Relaxed structures: ZrWMoS6

One point defect at a time was put into a sheet of ZrWMoS6: S vacancy (next to 1 Mo and 2 Zr); S vacancy (next to 2 Mo and 1 W); Mo-on-S antisite (next to 2 Mo and 1 W). The perfect cell has 27 atoms. Its lattice was held, and the atoms relaxed.

A sheet of ZrWMoS6, relaxed in r2SCAN:
27
Lattice="1.8588 -9.7352 0 7.564 6.4893 0 0 0 16.228" pbc="T T F"
S 2.978 -6.158 6.509
S 2.359 -2.913 6.509
S 8.195 -1.799 6.535
S 1.739 0.332 6.509
S 7.576 1.446 6.535
S 6.956 4.692 6.535
S 5.783 -3.941 6.599
S 5.163 -0.696 6.599
S 4.544 2.549 6.599
Zr 4.284 -7.591 8.107
Zr 3.664 -4.345 8.107
Mo 9.312 -3.267 8.107
W 6.463 -2.129 8.107
Zr 3.045 -1.1 8.107
Mo 8.693 -0.022 8.107
W 5.844 1.116 8.107
Mo 8.073 3.223 8.107
W 5.224 4.361 8.107
S 5.783 -3.941 9.614
S 5.163 -0.696 9.614
S 4.544 2.549 9.614
S 2.978 -6.158 9.704
S 2.359 -2.913 9.704
S 8.195 -1.799 9.678
S 1.739 0.332 9.704
S 7.576 1.446 9.678
S 6.956 4.692 9.678

A sheet of ZrWMoS6, relaxed in PBEsol:
27
Lattice="1.8334 -9.6021 0 7.4623 6.4009 0 0 0 16.228" pbc="T T F"
S 2.934 -6.075 6.504
S 2.323 -2.874 6.504
S 8.092 -1.772 6.532
S 1.712 0.327 6.504
S 7.481 1.428 6.532
S 6.87 4.629 6.532
S 5.7 -3.888 6.594
S 5.089 -0.687 6.594
S 4.478 2.514 6.594
Zr 4.233 -7.485 8.107
Zr 3.622 -4.285 8.107
Mo 9.195 -3.22 8.107
W 6.362 -2.103 8.107
Zr 3.011 -1.084 8.107
Mo 8.584 -0.02 8.107
W 5.751 1.098 8.107
Mo 7.973 3.181 8.107
W 5.14 4.299 8.107
S 5.7 -3.888 9.619
S 5.089 -0.687 9.619
S 4.478 2.514 9.619
S 2.934 -6.075 9.709
S 2.323 -2.874 9.709
S 8.092 -1.772 9.681
S 1.712 0.327 9.709
S 7.481 1.428 9.681
S 6.87 4.629 9.681

A sheet of ZrWMoS6, relaxed in r2SCAN+SOC:
27
Lattice="1.859 -9.7366 0 7.563 6.4898 0 0 0 16.228" pbc="T T F"
S 2.979 -6.159 6.509
S 2.359 -2.913 6.509
S 8.194 -1.799 6.536
S 1.739 0.332 6.509
S 7.575 1.446 6.536
S 6.955 4.692 6.536
S 5.782 -3.942 6.6
S 5.162 -0.696 6.6
S 4.543 2.549 6.6
Zr 4.284 -7.592 8.107
Zr 3.664 -4.346 8.107
Mo 9.313 -3.268 8.107
W 6.462 -2.13 8.107
Zr 3.044 -1.101 8.107
Mo 8.693 -0.022 8.107
W 5.842 1.116 8.107
Mo 8.074 3.223 8.107
W 5.223 4.361 8.107
S 5.782 -3.942 9.613
S 5.162 -0.696 9.613
S 4.543 2.549 9.613
S 2.979 -6.159 9.704
S 2.359 -2.913 9.704
S 8.194 -1.799 9.677
S 1.739 0.332 9.704
S 7.575 1.446 9.677
S 6.955 4.692 9.677

A neutral S vacancy (next to 1 Mo and 2 Zr) in a sheet of ZrWMoS6, 27-atom cell, relaxed in r2SCAN:
26
Lattice="1.8588 -9.7352 0 7.564 6.4893 0 0 0 16.228" pbc="T T F"
S 3.03 -6.264 6.482
S 2.368 -2.795 6.482
S 5.77 -3.943 6.567
S 8.173 -1.821 6.579
S 5.132 -0.663 6.597
S 7.586 1.448 6.604
S 4.526 2.507 6.597
S 6.927 4.704 6.579
Zr 3.66 -4.346 8.026
Mo 9.253 -3.278 8.141
W 6.356 -2.149 8.095
Mo 8.761 -0.055 8.117
W 5.783 1.104 8.131
Mo 8.125 3.279 8.117
W 5.117 4.34 8.095
Zr 4.373 -7.443 8.199
Zr 3.181 -1.204 8.199
S 1.768 0.338 9.412
S 5.738 -3.949 9.588
S 7.6 1.451 9.627
S 3.017 -6.115 9.736
S 2.41 -2.938 9.736
S 8.132 -1.819 9.661
S 5.191 -0.693 9.68
S 4.571 2.557 9.68
S 6.89 4.687 9.661

A neutral S vacancy (next to 1 Mo and 2 Zr) in a sheet of ZrWMoS6, 27-atom cell, relaxed in PBEsol:
26
Lattice="1.8334 -9.6021 0 7.4623 6.4009 0 0 0 16.228" pbc="T T F"
S 2.979 -6.176 6.475
S 2.328 -2.763 6.475
S 5.699 -3.888 6.557
S 8.094 -1.8 6.581
S 5.059 -0.667 6.587
S 7.478 1.428 6.597
S 4.457 2.484 6.587
S 6.861 4.655 6.581
Zr 3.624 -4.284 8.011
W 6.279 -2.116 8.091
Mo 8.646 -0.042 8.118
W 5.686 1.086 8.131
Mo 8.022 3.225 8.118
W 5.058 4.28 8.091
Zr 4.293 -7.386 8.178
Mo 9.157 -3.228 8.169
Zr 3.104 -1.154 8.178
S 1.738 0.332 9.512
S 5.657 -3.896 9.588
S 7.492 1.43 9.636
S 2.98 -6.029 9.721
S 2.383 -2.9 9.721
S 8.029 -1.78 9.673
S 5.105 -0.697 9.669
S 4.489 2.529 9.669
S 6.809 4.613 9.673

A neutral S vacancy (next to 1 Mo and 2 Zr) in a sheet of ZrWMoS6, 27-atom cell, relaxed in r2SCAN+SOC:
26
Lattice="1.859 -9.7366 0 7.563 6.4898 0 0 0 16.228" pbc="T T F"
S 3.03 -6.265 6.483
S 2.367 -2.796 6.483
S 5.769 -3.944 6.568
S 8.173 -1.822 6.578
S 5.133 -0.665 6.597
S 7.585 1.448 6.603
S 4.527 2.509 6.597
S 6.927 4.705 6.578
Zr 3.661 -4.347 8.027
Mo 9.249 -3.28 8.143
W 6.357 -2.15 8.095
Mo 8.758 -0.056 8.117
W 5.783 1.104 8.131
Mo 8.122 3.279 8.117
W 5.118 4.341 8.095
Zr 4.374 -7.447 8.198
Zr 3.182 -1.202 8.198
S 1.767 0.337 9.411
S 5.737 -3.95 9.589
S 7.599 1.451 9.629
S 3.017 -6.118 9.734
S 2.41 -2.938 9.734
S 8.131 -1.819 9.664
S 5.191 -0.694 9.679
S 4.57 2.557 9.679
S 6.889 4.686 9.664

A neutral S vacancy (next to 2 Mo and 1 W) in a sheet of ZrWMoS6, 27-atom cell, relaxed in r2SCAN:
26
Lattice="1.8588 -9.7352 0 7.564 6.4893 0 0 0 16.228" pbc="T T F"
S 1.709 0.326 6.446
S 2.879 -6.099 6.528
S 2.289 -3.004 6.528
S 5.755 -3.946 6.64
S 8.161 -1.739 6.569
S 5.263 -0.618 6.584
S 4.665 2.514 6.584
S 6.946 4.623 6.569
Zr 4.303 -7.575 8.001
Zr 3.068 -1.108 8.001
Mo 9.309 -3.268 8.076
W 6.447 -2.134 8.135
Mo 8.662 0.035 8.145
W 5.901 1.127 8.118
Mo 8.065 3.159 8.145
W 5.208 4.359 8.135
Zr 3.645 -4.349 8.185
S 5.14 -0.685 9.605
S 1.76 0.336 9.603
S 4.526 2.531 9.605
S 2.985 -6.202 9.711
S 5.8 -3.938 9.657
S 2.349 -2.87 9.711
S 8.22 -1.775 9.67
S 7.569 1.445 9.742
S 6.987 4.679 9.67

A neutral S vacancy (next to 2 Mo and 1 W) in a sheet of ZrWMoS6, 27-atom cell, relaxed in PBEsol:
26
Lattice="1.8334 -9.6021 0 7.4623 6.4009 0 0 0 16.228" pbc="T T F"
S 1.682 0.321 6.434
S 2.829 -6.007 6.525
S 2.25 -2.975 6.525
S 5.672 -3.893 6.64
S 8.054 -1.713 6.569
S 5.196 -0.607 6.578
S 4.607 2.479 6.578
S 6.856 4.56 6.569
Zr 4.258 -7.464 7.982
Zr 3.042 -1.094 7.982
Mo 9.198 -3.22 8.071
W 6.338 -2.106 8.139
Mo 8.559 0.03 8.148
W 5.803 1.108 8.128
Mo 7.968 3.125 8.148
W 5.116 4.293 8.139
Zr 3.605 -4.288 8.2
S 5.057 -0.67 9.613
S 1.741 0.332 9.595
S 4.454 2.486 9.613
S 2.944 -6.129 9.714
S 5.722 -3.884 9.671
S 2.312 -2.82 9.714
S 8.117 -1.757 9.671
S 7.479 1.428 9.747
S 6.898 4.624 9.671

A neutral S vacancy (next to 2 Mo and 1 W) in a sheet of ZrWMoS6, 27-atom cell, relaxed in r2SCAN+SOC:
26
Lattice="1.859 -9.7366 0 7.563 6.4898 0 0 0 16.228" pbc="T T F"
S 1.713 0.327 6.446
S 2.881 -6.102 6.528
S 2.289 -3.003 6.528
S 5.757 -3.947 6.64
S 8.16 -1.741 6.57
S 5.26 -0.619 6.585
S 4.662 2.513 6.585
S 6.945 4.625 6.57
Zr 4.303 -7.576 8.004
Zr 3.068 -1.108 8.004
Mo 9.312 -3.268 8.076
W 6.444 -2.134 8.135
Mo 8.665 0.032 8.145
W 5.894 1.125 8.119
Mo 8.067 3.163 8.145
W 5.205 4.358 8.135
Zr 3.645 -4.35 8.182
S 5.139 -0.686 9.606
S 1.762 0.336 9.606
S 4.525 2.531 9.606
S 2.985 -6.202 9.711
S 5.799 -3.939 9.656
S 2.349 -2.872 9.711
S 8.217 -1.777 9.669
S 7.568 1.445 9.737
S 6.984 4.68 9.669

A neutral Mo-on-S antisite (next to 2 Mo and 1 W) in a sheet of ZrWMoS6, 27-atom cell, relaxed in r2SCAN:
27
Lattice="1.8588 -9.7352 0 7.564 6.4893 0 0 0 16.228" pbc="T T F"
S 2.762 -6.095 6.415
S 2.181 -3.051 6.415
Mo 8.176 1.561 6.415
S 5.251 -0.63 6.546
S 1.748 0.334 6.456
S 4.65 2.52 6.546
S 5.719 -3.953 6.598
S 8.132 -1.804 6.651
S 6.895 4.673 6.651
Zr 4.312 -7.574 8.026
Zr 3.076 -1.105 8.026
Zr 3.639 -4.35 8.13
Mo 9.369 -3.256 8.133
W 6.321 -2.172 8.126
W 5.915 1.129 8.09
W 5.077 4.348 8.126
Mo 8.727 -0.086 8.25
Mo 8.082 3.296 8.25
S 5.697 -3.957 9.637
S 5.114 -0.649 9.578
S 1.843 0.352 9.637
S 4.515 2.488 9.578
S 3.05 -6.183 9.705
S 2.416 -2.864 9.705
S 8.107 -1.89 9.71
S 6.84 4.744 9.71
S 7.574 1.446 9.765

A neutral Mo-on-S antisite (next to 2 Mo and 1 W) in a sheet of ZrWMoS6, 27-atom cell, relaxed in PBEsol:
27
Lattice="1.8334 -9.6021 0 7.4623 6.4009 0 0 0 16.228" pbc="T T F"
S 2.718 -6.014 6.411
S 2.145 -3.01 6.411
S 1.71 0.327 6.449
Mo 8.061 1.539 6.413
S 5.188 -0.622 6.543
S 4.594 2.49 6.543
S 5.628 -3.901 6.596
S 8.028 -1.775 6.644
S 6.81 4.608 6.644
Zr 4.257 -7.463 8.011
Zr 3.042 -1.095 8.011
Zr 3.58 -4.292 8.129
Mo 9.246 -3.211 8.131
W 6.234 -2.139 8.128
W 5.829 1.113 8.096
W 5.007 4.285 8.128
Mo 8.622 -0.089 8.255
Mo 7.982 3.259 8.255
S 5.605 -3.906 9.643
S 5.037 -0.639 9.582
S 1.82 0.348 9.628
S 4.447 2.449 9.582
S 3.012 -6.108 9.717
S 2.384 -2.814 9.717
S 8.005 -1.866 9.72
S 6.754 4.684 9.72
S 7.484 1.429 9.77

A neutral Mo-on-S antisite (next to 2 Mo and 1 W) in a sheet of ZrWMoS6, 27-atom cell, relaxed in r2SCAN+SOC:
27
Lattice="1.859 -9.7366 0 7.563 6.4898 0 0 0 16.228" pbc="T T F"
S 2.763 -6.096 6.415
S 2.182 -3.051 6.415
Mo 8.176 1.561 6.414
S 5.251 -0.631 6.547
S 1.746 0.333 6.457
S 4.649 2.522 6.547
S 5.718 -3.954 6.596
S 8.131 -1.805 6.649
S 6.894 4.673 6.649
Zr 4.311 -7.575 8.027
Zr 3.076 -1.106 8.027
Zr 3.642 -4.35 8.128
Mo 9.366 -3.258 8.133
W 6.323 -2.171 8.126
W 5.913 1.129 8.09
W 5.078 4.348 8.126
Mo 8.726 -0.087 8.249
Mo 8.08 3.296 8.249
S 5.695 -3.958 9.637
S 5.114 -0.65 9.578
S 1.841 0.352 9.638
S 4.515 2.489 9.578
S 3.049 -6.183 9.705
S 2.416 -2.865 9.705
S 8.106 -1.89 9.712
S 6.84 4.743 9.712
S 7.574 1.446 9.765
